Relaxed structures: InBN2

Biaxial strain was applied to InBN2 in the (110) plane. Positive strain is tensile. Indices refer to the conventional cell of the ordered crystal (P-4m2). The atoms and the rest of the lattice relaxed, so that the only stress is the imposed one.

InBN2 (P-4m2), relaxed in r2SCAN (VASP):
{"group": "P-4m2", "cell": {"a": 2.934, "c": 4.66}, "sites": [["B", "1c", 0.5, 0.5, 0.5], ["In", "1a", 0, 0, 0], ["N", "2g", 0, 0.5, 0.6733]]}

InBN2 (P-4m2), relaxed in PBEsol+D3 (GPAW):
{"group": "P-4m2", "cell": {"a": 2.904, "c": 4.641}, "sites": [["B", "1c", 0.5, 0.5, 0.5], ["In", "1a", 0, 0, 0], ["N", "2g", 0, 0.5, 0.672]]}

InBN2 (P-4m2), relaxed in r2SCAN+rVV10 (VASP):
{"group": "P-4m2", "cell": {"a": 2.928, "c": 4.656}, "sites": [["B", "1c", 0.5, 0.5, 0.5], ["In", "1a", 0, 0, 0], ["N", "2g", 0, 0.5, 0.6731]]}

InBN2 (P-4m2), -1.5% biaxial strain in the (110) plane, relaxed in r2SCAN (VASP):
{"group": "C222", "cell": {"a": 4.087, "b": 4.211, "c": 4.59}, "sites": [["B", "2c", 0, 0.5, 0.5], ["In", "2a", 0, 0, 0], ["N", "4k", 0.25, 0.25, 0.3271]]}

InBN2 (P-4m2), -1.5% biaxial strain in the (110) plane, relaxed in PBEsol (VASP):
{"group": "C222", "cell": {"a": 4.066, "b": 4.191, "c": 4.584}, "sites": [["B", "2c", 0, 0.5, 0.5], ["In", "2a", 0, 0, 0], ["N", "4k", 0.25, 0.25, 0.3286]]}

InBN2 (P-4m2), -1.5% biaxial strain in the (110) plane, relaxed in r2SCAN+rVV10 (VASP):
{"group": "C222", "cell": {"a": 4.078, "b": 4.203, "c": 4.586}, "sites": [["B", "2c", 0, 0.5, 0.5], ["In", "2a", 0, 0, 0], ["N", "4k", 0.25, 0.25, 0.3273]]}

InBN2 (P-4m2), -0.75% biaxial strain in the (110) plane, relaxed in r2SCAN (VASP):
{"group": "C222", "cell": {"a": 4.118, "b": 4.18, "c": 4.625}, "sites": [["B", "2c", 0, 0.5, 0.5], ["In", "2a", 0, 0, 0], ["N", "4k", 0.25, 0.25, 0.3269]]}

InBN2 (P-4m2), -0.75% biaxial strain in the (110) plane, relaxed in PBEsol (VASP):
{"group": "C222", "cell": {"a": 4.097, "b": 4.16, "c": 4.619}, "sites": [["B", "2c", 0, 0.5, 0.5], ["In", "2a", 0, 0, 0], ["N", "4k", 0.25, 0.25, 0.3284]]}

InBN2 (P-4m2), -0.75% biaxial strain in the (110) plane, relaxed in r2SCAN+rVV10 (VASP):
{"group": "C222", "cell": {"a": 4.109, "b": 4.172, "c": 4.621}, "sites": [["B", "2c", 0, 0.5, 0.5], ["In", "2a", 0, 0, 0], ["N", "4k", 0.25, 0.25, 0.3271]]}

InBN2 (P-4m2), +0.75% biaxial strain in the (110) plane, relaxed in r2SCAN (VASP):
{"group": "C222", "cell": {"a": 4.118, "b": 4.18, "c": 4.695}, "sites": [["B", "2c", 0, 0.5, 0.5], ["In", "2a", 0, 0, 0], ["N", "4k", 0.25, 0.25, 0.6735]]}

InBN2 (P-4m2), +0.75% biaxial strain in the (110) plane, relaxed in PBEsol (VASP):
{"group": "C222", "cell": {"a": 4.095, "b": 4.159, "c": 4.688}, "sites": [["B", "2c", 0, 0.5, 0.5], ["In", "2a", 0, 0, 0], ["N", "4k", 0.25, 0.25, 0.672]]}

InBN2 (P-4m2), +0.75% biaxial strain in the (110) plane, relaxed in r2SCAN+rVV10 (VASP):
{"group": "C222", "cell": {"a": 4.108, "b": 4.171, "c": 4.691}, "sites": [["B", "2c", 0, 0.5, 0.5], ["In", "2a", 0, 0, 0], ["N", "4k", 0.25, 0.25, 0.6734]]}

InBN2 (P-4m2), +1.5% biaxial strain in the (110) plane, relaxed in r2SCAN (VASP):
{"group": "C222", "cell": {"a": 4.086, "b": 4.211, "c": 4.73}, "sites": [["B", "2c", 0, 0.5, 0.5], ["In", "2a", 0, 0, 0], ["N", "4k", 0.25, 0.25, 0.6737]]}

InBN2 (P-4m2), +1.5% biaxial strain in the (110) plane, relaxed in PBEsol (VASP):
{"group": "C222", "cell": {"a": 4.063, "b": 4.19, "c": 4.723}, "sites": [["B", "2c", 0, 0.5, 0.5], ["In", "2a", 0, 0, 0], ["N", "4k", 0.25, 0.25, 0.6722]]}

InBN2 (P-4m2), +1.5% biaxial strain in the (110) plane, relaxed in PBEsol+D3 (GPAW):
{"group": "C222", "cell": {"a": 4.041, "b": 4.168, "c": 4.711}, "sites": [["B", "2c", 0, 0.5, 0.5], ["In", "2a", 0, 0, 0], ["N", "4k", 0.25, 0.25, 0.6724]]}

InBN2 (P-4m2), +1.5% biaxial strain in the (110) plane, relaxed in r2SCAN+rVV10 (VASP):
{"group": "C222", "cell": {"a": 4.076, "b": 4.202, "c": 4.726}, "sites": [["B", "2c", 0, 0.5, 0.5], ["In", "2a", 0, 0, 0], ["N", "4k", 0.25, 0.25, 0.6736]]}

InBN2 (P-4m2), +1.5% biaxial strain in the (110) plane, other dimensions held, relaxed in r2SCAN (VASP):
{"group": "C222", "cell": {"a": 4.149, "b": 4.211, "c": 4.73}, "sites": [["B", "2c", 0, 0.5, 0.5], ["In", "2a", 0, 0, 0], ["N", "4k", 0.25, 0.25, 0.674]]}

InBN2 (P-4m2), +1.5% biaxial strain in the (110) plane, other dimensions held, relaxed in PBEsol (VASP):
{"group": "C222", "cell": {"a": 4.128, "b": 4.19, "c": 4.723}, "sites": [["B", "2c", 0, 0.5, 0.5], ["In", "2a", 0, 0, 0], ["N", "4k", 0.25, 0.25, 0.6724]]}

InBN2 (P-4m2), +1.5% biaxial strain in the (110) plane, other dimensions held, relaxed in r2SCAN+rVV10 (VASP):
{"group": "C222", "cell": {"a": 4.14, "b": 4.202, "c": 4.726}, "sites": [["B", "2c", 0, 0.5, 0.5], ["In", "2a", 0, 0, 0], ["N", "4k", 0.25, 0.25, 0.6739]]}
